Relaxed structures: CsYZnSe3

In CsYZnSe3, a fraction x of the Zn atoms was replaced by Mg. Every composition used one cell of 12 atoms with 2 of these sites, and the atoms and the lattice relaxed.

CsYZnSe3 (Cmcm), relaxed in vdW-DF3-opt2 (Quantum ESPRESSO):
{"group": "Cmcm", "cell": {"a": 4.124, "b": 15.719, "c": 10.867}, "sites": [["Cs", "4c", 0, 0.258, 0.75], ["Se", "4c", 0, 0.0561, 0.25], ["Se", "8f", 0, 0.3796, 0.057], ["Y", "4a", 0, 0, 0], ["Zn", "4c", 0, 0.4593, 0.25]]}

Cs2Y2MgZnSe6 (Amm2), relaxed in PBEsol (our DFT code):
{"group": "Amm2", "cell": {"a": 10.926, "b": 4.153, "c": 15.79}, "sites": [["Cs", "2a", 0, 0, 0.7427], ["Cs", "2b", 0.5, 0, 0.2572], ["Mg", "2b", 0.5, 0, 0.5379], ["Se", "2a", 0, 0, 0.0562], ["Se", "2b", 0.5, 0, 0.9417], ["Se", "4c", 0.1894, 0, 0.3824], ["Se", "4c", 0.3011, 0, 0.6186], ["Y", "4c", 0.2455, 0, 0], ["Zn", "2a", 0, 0, 0.4623]]}

Cs2Y2MgZnSe6 (Amm2), relaxed in vdW-DF3-opt2 (Quantum ESPRESSO):
{"group": "Amm2", "cell": {"a": 10.983, "b": 4.173, "c": 15.727}, "sites": [["Cs", "2a", 0, 0, 0.7414], ["Cs", "2b", 0.5, 0, 0.259], ["Mg", "2b", 0.5, 0, 0.5404], ["Se", "2a", 0, 0, 0.0553], ["Se", "2b", 0.5, 0, 0.9436], ["Se", "4c", 0.1918, 0, 0.3801], ["Se", "4c", 0.3003, 0, 0.6204], ["Y", "4c", 0.2456, 0, 0.0001], ["Zn", "2a", 0, 0, 0.459]]}

CsYMgSe3 (Cmcm), relaxed in PBEsol (our DFT code):
{"group": "Cmcm", "cell": {"a": 4.214, "b": 15.767, "c": 11.023}, "sites": [["Cs", "4c", 0, 0.2585, 0.75], ["Mg", "4c", 0, 0.4618, 0.25], ["Se", "4c", 0, 0.0566, 0.25], ["Se", "8f", 0, 0.3819, 0.0516], ["Y", "4a", 0, 0, 0]]}

CsYMgSe3 (Cmcm), relaxed in vdW-DF3-opt2 (Quantum ESPRESSO):
{"group": "Cmcm", "cell": {"a": 4.227, "b": 15.725, "c": 11.087}, "sites": [["Cs", "4c", 0, 0.2601, 0.75], ["Mg", "4c", 0, 0.4592, 0.25], ["Se", "4c", 0, 0.055, 0.25], ["Se", "8f", 0, 0.3801, 0.051], ["Y", "4a", 0, 0, 0]]}
